Relaxed structures: In

Films of In with (111) faces were cut to different thicknesses. Each has the bulk's composition, and bare surfaces. The in-plane lattice was held at the bulk's, and all atoms relaxed.

The (111) surface of In (Im-3m), 4.3 Å film, relaxed in PBEsol:
4
Lattice="5.2624 0 0 -2.6312 4.5574 0 0 0 16.225" pbc="T T F"
In 0 3.038 6.403
In 2.631 1.519 7.681
In 0 0 8.544
In 0 3.038 9.822

The (111) surface of In (Im-3m), 4.3 Å film, relaxed in r2SCAN:
4
Lattice="5.3163 0 0 -2.6581 4.604 0 0 0 16.225" pbc="T T F"
In 0 3.069 6.366
In 2.658 1.535 7.65
In 0 0 8.575
In 0 3.069 9.859

The (111) surface of In (Im-3m), 9.7 Å film, relaxed in PBEsol (doubtful: the k-mesh, or the interpolation on it, may be too coarse):
9
Lattice="5.2624 0 0 -2.6312 4.5574 0 0 0 21.6" pbc="T T F"
In 0 3.038 7.007
In 2.631 1.519 7.584
In 0 0 8.44
In 0 3.038 10.081
In 2.631 1.519 10.8
In 0 0 11.519
In 0 3.038 13.16
In 2.631 1.519 14.016
In 0 0 14.593

The (111) surface of In (Im-3m), 9.7 Å film, relaxed in r2SCAN (doubtful: the k-mesh, or the interpolation on it, may be too coarse):
9
Lattice="5.3163 0 0 -2.6581 4.604 0 0 0 21.6" pbc="T T F"
In 0 3.069 7.044
In 2.658 1.535 7.526
In 0 0 8.38
In 0 3.069 10.125
In 2.658 1.535 10.8
In 0 0 11.475
In 0 3.069 13.22
In 2.658 1.535 14.074
In 0 0 14.556

The (111) surface of In (Im-3m), 15.1 Å film, relaxed in PBEsol (doubtful: the k-mesh, or the interpolation on it, may be too coarse):
14
Lattice="5.2624 0 0 -2.6312 4.5574 0 0 0 26.975" pbc="T T F"
In 0 3.038 6.972
In 2.631 1.519 7.574
In 0 0 8.548
In 0 3.038 10.036
In 2.631 1.519 10.722
In 0 0 11.814
In 0 3.038 13.085
In 2.631 1.519 13.89
In 0 0 15.161
In 0 3.038 16.253
In 2.631 1.519 16.939
In 0 0 18.427
In 0 3.038 19.401
In 2.631 1.519 20.003

The (111) surface of In (Im-3m), 15.1 Å film, relaxed in r2SCAN (doubtful: the k-mesh, or the interpolation on it, may be too coarse):
14
Lattice="5.3163 0 0 -2.6581 4.604 0 0 0 26.975" pbc="T T F"
In 0 3.069 7.05
In 2.658 1.535 7.439
In 0 0 8.466
In 0 3.069 10.122
In 2.658 1.535 10.612
In 0 0 11.773
In 0 3.069 13.172
In 2.658 1.535 13.803
In 0 0 15.202
In 0 3.069 16.363
In 2.658 1.535 16.853
In 0 0 18.509
In 0 3.069 19.536
In 2.658 1.535 19.925

The (111) surface of In (Im-3m), 20.4 Å film, relaxed in PBEsol (doubtful: the k-mesh, or the interpolation on it, may be too coarse):
19
Lattice="5.2624 0 0 -2.6312 4.5574 0 0 0 32.35" pbc="T T F"
In 0 3.038 7.06
In 2.631 1.519 7.6
In 0 0 8.621
In 0 3.038 10.067
In 2.631 1.519 10.817
In 0 0 11.862
In 0 3.038 13.069
In 2.631 1.519 14.001
In 0 0 15.142
In 0 3.038 16.175
In 2.631 1.519 17.208
In 0 0 18.349
In 0 3.038 19.281
In 2.631 1.519 20.488
In 0 0 21.533
In 0 3.038 22.283
In 2.631 1.519 23.729
In 0 0 24.75
In 0 3.038 25.29

The (111) surface of In (Im-3m), 20.4 Å film, relaxed in r2SCAN (doubtful: the k-mesh, or the interpolation on it, may be too coarse):
19
Lattice="5.3163 0 0 -2.6581 4.604 0 0 0 32.35" pbc="T T F"
In 0 3.069 7.087
In 2.658 1.535 7.437
In 0 0 8.478
In 0 3.069 10.108
In 2.658 1.535 10.741
In 0 0 11.718
In 0 3.069 13.103
In 2.658 1.535 14.016
In 0 0 15.002
In 0 3.069 16.175
In 2.658 1.535 17.348
In 0 0 18.334
In 0 3.069 19.247
In 2.658 1.535 20.632
In 0 0 21.609
In 0 3.069 22.242
In 2.658 1.535 23.872
In 0 0 24.913
In 0 3.069 25.263
